Relaxed structures: SnGeSe4

One point defect at a time was put into SnGeSe4: Ge vacancy; Sn-on-Ge antisite; Se vacancy. The perfect cell has 24 atoms. Its lattice was held, and the atoms relaxed.

A neutral Ge vacancy in SnGeSe4 (P-42c), 24-atom cell, relaxed in HSE06:
{"group": "F222", "cell": {"a": 12.058, "b": 12.058, "c": 19.712}, "sites": [["Ge", "4a", 0, 0, 0], ["Ge", "4b", 0, 0, 0.5], ["Ge", "4c", 0.25, 0.25, 0.25], ["Se", "16k", 0.1048, 0.127, 0.435], ["Se", "16k", 0.1158, 0.1209, 0.9373], ["Se", "16k", 0.1196, 0.1511, 0.1843], ["Se", "16k", 0.1714, 0.1163, 0.7153], ["Sn", "16k", 0.2459, 0.0126, 0.1256]]}

A neutral Ge vacancy in SnGeSe4 (P-42c), 24-atom cell, relaxed in PBEsol:
{"group": "F222", "cell": {"a": 11.674, "b": 11.674, "c": 19.867}, "sites": [["Ge", "4a", 0, 0, 0], ["Ge", "4b", 0, 0, 0.5], ["Ge", "4c", 0.25, 0.25, 0.25], ["Se", "16k", 0.1003, 0.1357, 0.4331], ["Se", "16k", 0.1116, 0.1525, 0.1838], ["Se", "16k", 0.1179, 0.1282, 0.9383], ["Se", "16k", 0.1664, 0.1182, 0.7174], ["Sn", "16k", 0.2476, 0.0129, 0.1261]]}

A neutral Ge vacancy in SnGeSe4 (P-42c), 24-atom cell, relaxed in r2SCAN:
{"group": "F222", "cell": {"a": 11.965, "b": 11.965, "c": 19.797}, "sites": [["Ge", "4a", 0, 0, 0], ["Ge", "4b", 0, 0, 0.5], ["Ge", "4c", 0.25, 0.25, 0.25], ["Se", "16k", 0.1033, 0.1292, 0.4345], ["Se", "16k", 0.1163, 0.1231, 0.9378], ["Se", "16k", 0.1175, 0.1512, 0.1845], ["Se", "16k", 0.17, 0.1172, 0.7157], ["Sn", "16k", 0.2463, 0.0126, 0.1256]]}

A neutral Sn-on-Ge antisite in SnGeSe4 (P-42c), 24-atom cell, relaxed in HSE06:
{"group": "F222", "cell": {"a": 12.058, "b": 12.058, "c": 19.712}, "sites": [["Ge", "4a", 0, 0, 0], ["Ge", "4b", 0, 0, 0.5], ["Ge", "4c", 0.25, 0.25, 0.25], ["Se", "16k", 0.1123, 0.1234, 0.937], ["Se", "16k", 0.1128, 0.128, 0.4408], ["Se", "16k", 0.1189, 0.1282, 0.6828], ["Se", "16k", 0.125, 0.1397, 0.1868], ["Sn", "4d", 0.25, 0.25, 0.75], ["Sn", "16k", 0.2497, 0.0047, 0.3773]]}

A neutral Sn-on-Ge antisite in SnGeSe4 (P-42c), 24-atom cell, relaxed in PBEsol:
{"group": "F222", "cell": {"a": 11.674, "b": 11.674, "c": 19.867}, "sites": [["Ge", "4a", 0, 0, 0], ["Ge", "4b", 0, 0, 0.5], ["Ge", "4c", 0.25, 0.25, 0.25], ["Se", "16k", 0.1101, 0.1291, 0.6824], ["Se", "16k", 0.111, 0.1318, 0.9367], ["Se", "16k", 0.1129, 0.1357, 0.4409], ["Se", "16k", 0.1169, 0.1403, 0.1868], ["Sn", "4d", 0.25, 0.25, 0.75], ["Sn", "16k", 0.25, 0.0042, 0.1228]]}

A neutral Sn-on-Ge antisite in SnGeSe4 (P-42c), 24-atom cell, relaxed in r2SCAN:
{"group": "F222", "cell": {"a": 11.965, "b": 11.965, "c": 19.797}, "sites": [["Ge", "4a", 0, 0, 0], ["Ge", "4b", 0, 0, 0.5], ["Ge", "4c", 0.25, 0.25, 0.25], ["Se", "16k", 0.1119, 0.1256, 0.937], ["Se", "16k", 0.1131, 0.1301, 0.4412], ["Se", "16k", 0.1165, 0.1281, 0.683], ["Se", "16k", 0.1229, 0.1399, 0.187], ["Sn", "4d", 0.25, 0.25, 0.75], ["Sn", "16k", 0.2498, 0.0047, 0.3773]]}

A neutral Se vacancy in SnGeSe4 (P-42c), 24-atom cell, relaxed in HSE06:
23
Lattice="-6.029 6.029 0 -6.029 -6.029 0 6.029 0 9.8562" pbc="T T T"
Sn -6.087 -0.034 0.1
Se -4.349 -4.65 1.048
Se -1.617 -1.555 1.206
Se -4.335 1.445 1.254
Se -7.732 -1.531 1.385
Ge -2.922 -0.027 2.482
Ge -9.082 0.054 2.538
Se -4.336 -1.516 3.698
Se -7.657 1.561 3.693
Se -1.725 1.591 3.719
Se -4.437 4.865 4.021
Sn -6.024 -0.009 4.91
Sn -0.004 0.441 5.292
Se -1.503 4.258 6.041
Se -4.549 1.691 6.138
Se -1.469 -1.525 6.174
Ge -0.066 2.715 7.159
Ge -0.024 -2.97 7.365
Se -4.531 -1.916 8.344
Se -1.468 -4.419 8.58
Se 1.463 -1.604 8.619
Se -1.542 1.641 8.69
Sn 0.045 5.848 9.666

A neutral Se vacancy in SnGeSe4 (P-42c), 24-atom cell, relaxed in PBEsol:
23
Lattice="-5.8371 5.8371 0 -5.8371 -5.8371 0 5.8371 0 9.9333" pbc="T T T"
Sn -5.894 -0.018 0.105
Se -4.188 -4.406 1.054
Se -1.556 -1.608 1.217
Se -4.164 1.484 1.277
Se -7.48 -1.58 1.393
Ge -2.797 -0.038 2.517
Ge -8.789 0.041 2.554
Se -4.216 -1.567 3.692
Se -7.432 1.603 3.732
Se -1.691 1.62 3.801
Se -4.321 4.596 4
Sn -5.826 -0.005 4.944
Sn 0.038 0.421 5.359
Se -1.538 4.102 6.085
Se -1.511 -1.51 6.172
Se -4.306 1.633 6.21
Ge -0.059 2.624 7.247
Ge -0.029 -2.871 7.417
Se -4.283 -1.855 8.406
Se 1.5 -1.482 8.612
Se -1.505 -4.243 8.689
Se -1.6 1.616 8.77
Sn 0.055 5.657 9.743

A neutral Se vacancy in SnGeSe4 (P-42c), 24-atom cell, relaxed in r2SCAN:
23
Lattice="-5.9823 5.9823 0 -5.9823 -5.9823 0 5.9823 0 9.8987" pbc="T T T"
Sn -6.032 -0.025 0.095
Se -4.315 -4.574 1.067
Se -1.609 -1.567 1.215
Se -4.303 1.462 1.285
Se -7.676 -1.542 1.369
Ge -9.016 0.041 2.539
Ge -2.897 -0.033 2.503
Se -4.315 -1.535 3.708
Se -7.632 1.563 3.731
Se -1.704 1.589 3.736
Se -4.422 4.761 3.976
Sn -5.978 -0.005 4.935
Sn 0.03 0.424 5.302
Se -1.508 4.231 6.093
Se -1.474 -1.522 6.184
Se -4.483 1.674 6.178
Ge -0.048 2.708 7.206
Ge -0.022 -2.943 7.392
Se -4.463 -1.892 8.406
Se -1.484 -4.37 8.618
Se 1.482 -1.575 8.633
Se -1.55 1.633 8.712
Sn 0.043 5.815 9.72
